Relaxed structures: Y8Sb3PTe4

One point defect at a time was put into Y8Sb3PTe4: Sb-on-Y antisite (next to 3 Sb and 3 Te); Te vacancy (site 1 of 2). The perfect cell has 32 atoms. Its lattice was held, and the atoms relaxed.

A neutral Sb-on-Y antisite (next to 3 Sb and 3 Te) in Y8Sb3PTe4 (R-3m), 32-atom cell, relaxed in r2SCAN:
{"group": "R3m", "cell": {"a": 8.647, "c": 42.758}, "sites": [["P", "3a", 0, 0, 0.2506], ["P", "3a", 0, 0, 0.7512], ["Sb", "3a", 0, 0, 0.1001], ["Sb", "9b", 0.1689, 0.3377, 0.584], ["Sb", "9b", 0.1876, 0.3751, 0.0839], ["Te", "3a", 0, 0, 0.0004], ["Te", "3a", 0, 0, 0.5017], ["Te", "9b", 0.1701, 0.3401, 0.8347], ["Te", "9b", 0.1746, 0.3493, 0.3335], ["Y", "3a", 0, 0, 0.3676], ["Y", "3a", 0, 0, 0.6215], ["Y", "3a", 0, 0, 0.8766], ["Y", "9b", 0.0063, 0.5031, 0.3813], ["Y", "9b", 0.0165, 0.5083, 0.8796], ["Y", "9b", 0.1775, 0.355, 0.9552], ["Y", "9b", 0.1793, 0.3585, 0.4579]]}

A neutral Sb-on-Y antisite (next to 3 Sb and 3 Te) in Y8Sb3PTe4 (R-3m), 32-atom cell, relaxed in PBEsol:
{"group": "R3m", "cell": {"a": 8.531, "c": 42.088}, "sites": [["P", "3a", 0, 0, 0.2488], ["P", "3a", 0, 0, 0.7493], ["Sb", "3a", 0, 0, 0.8971], ["Sb", "9b", 0.0076, 0.5038, 0.7495], ["Sb", "9b", 0.0398, 0.5199, 0.2493], ["Te", "3a", 0, 0, 0.4986], ["Te", "3a", 0, 0, 0.9992], ["Te", "9b", 0.0149, 0.5075, 0.4993], ["Te", "9b", 0.0176, 0.5088, 0.9999], ["Y", "3a", 0, 0, 0.1251], ["Y", "3a", 0, 0, 0.379], ["Y", "3a", 0, 0, 0.6328], ["Y", "9b", 0.0218, 0.5109, 0.3776], ["Y", "9b", 0.0292, 0.5146, 0.875], ["Y", "9b", 0.172, 0.3441, 0.9524], ["Y", "9b", 0.1745, 0.3491, 0.4537]]}

A neutral Te vacancy (site 1 of 2) in Y8Sb3PTe4 (R-3m), 32-atom cell, relaxed in r2SCAN:
{"group": "R-3m", "cell": {"a": 8.647, "c": 42.758}, "sites": [["P", "6c", 0, 0, 0.2495], ["Sb", "18h", 0.0018, 0.5009, 0.7492], ["Te", "3b", 0, 0, 0.5], ["Te", "9d", 0, 0.5, 0.5], ["Te", "9e", 0, 0.5, 0], ["Y", "6c", 0, 0, 0.1223], ["Y", "6c", 0, 0, 0.3765], ["Y", "18h", 0.0152, 0.5076, 0.8791], ["Y", "18h", 0.0274, 0.5137, 0.3792]]}

A neutral Te vacancy (site 1 of 2) in Y8Sb3PTe4 (R-3m), 32-atom cell, relaxed in PBEsol:
{"group": "R-3m", "cell": {"a": 8.531, "c": 42.088}, "sites": [["P", "6c", 0, 0, 0.2489], ["Sb", "18h", 0.002, 0.501, 0.7492], ["Te", "3b", 0, 0, 0.5], ["Te", "9d", 0, 0.5, 0.5], ["Te", "9e", 0, 0.5, 0], ["Y", "6c", 0, 0, 0.1227], ["Y", "6c", 0, 0, 0.3762], ["Y", "18h", 0.0149, 0.5074, 0.8787], ["Y", "18h", 0.0305, 0.5152, 0.3794]]}
